Magnetic moments of Mg3V2O8 (Cmce)

The starting structure is Materials Project mp-19034.

VASP relaxed the atoms and the lattice in PBE+U, with PBE PAW potentials (O, Mg, V_pv), a 520 eV cutoff, Gaussian smearing of 0.05 eV, U = 3.25 eV on V d and 4×4×3 k-points along the computed cell's own vectors. r2SCAN was run once at that geometry, with no U, from the same starting spins. The spins are collinear and spin–orbit coupling is left out, so no moment has an orbital part. An atom's moment is the part within a sphere round it, so the atoms' moments needn't add up to the cell's.

Computing times, on virtual CPUs of a shared server
Method | k-points | Work | Runs | Total CPU time
PBE+U (VASP) | 4×4×3 | 1 cell of 26 atoms, relaxed | 4 | 74 min
r2SCAN (VASP) | 4×4×3 | 1 cell of 26 atoms, fixed geometry | 1 | 50 min
A total includes any relaxation, mostly from another method's geometry, and further runs for band edges, spin states, other properties or references, whose cells and meshes can differ.

The PBE+U formation energy is against the pure elements, each relaxed by the same method but with no U on V. It includes the fitted corrections of Wang et al. (2021) that the Materials Project uses: −0.687 eV for each O and −1.700 eV for each V. In a test on known compounds, such values lay typically 0.05 eV per atom from measured enthalpies, and over 0.18 in one case of ten. It doesn't show whether the crystal is stable against other compounds.

The crystal is orthorhombic, Cmce (No. 64), with a = 6.115 Å, b = 11.602 Å, c = 8.415 Å. These and the sites are of the conventional cell, and the computed one has 26 atoms.

Element | Site | Position | Spin moment in PBE+U (μB) | Spin moment in r2SCAN (μB)
O | 16g | 0.2295, 0.1171, 0.0003 | 0.00 | 0.00
O | 8f | 0, 0.0026, 0.2552 | 0.00 | 0.00
O | 8f | 0, 0.2506, 0.2747 | 0.00 | 0.00
Mg | 4b | 0, 0, 1/2 | 0.00 | 0.00
Mg | 8e | 1/4, 0.1356, 1/4 | 0.00 | 0.00
V | 8f | 0, 0.3799, 0.3805 | 0.00 | 0.00

Net spin moment of the 26-atom cell: PBE+U gives 0.00 μB, r2SCAN gives 0.00 μB
Formation energy: PBE+U gives −2.770 eV/atom
Volume: PBE+U gives 11.48 Å³ per atom

In PBE+U the state given has no atom with a moment of 0.1 μB or more, and a gap at the computed k-points. Its spins started with sizes of 3 μB on V. The crystal was first relaxed from a start with parallel spins, and two other patterns of signs were then tried at that geometry. Both ended with much the same moments as the first. An order that wasn't tried may lie lower. The relaxation kept the symmetry of the atoms and their starting spins. Any distortions of under 0.02 Å were then averaged out.

The measured lattice constant a is 6.06195 Å at 298 K (Rahimi Mosafer et al., 2026; one of 2 reports), while PBE+U gives 6.115 Å. The measured lattice constant c is 8.31465 Å at 298 K (Rahimi Mosafer et al., 2026; one of 2 reports), while PBE+U gives 8.415 Å. The measured lattice constant b is 11.4402 Å at 298 K (Rahimi Mosafer et al., 2026; one of 2 reports), while PBE+U gives 11.602 Å.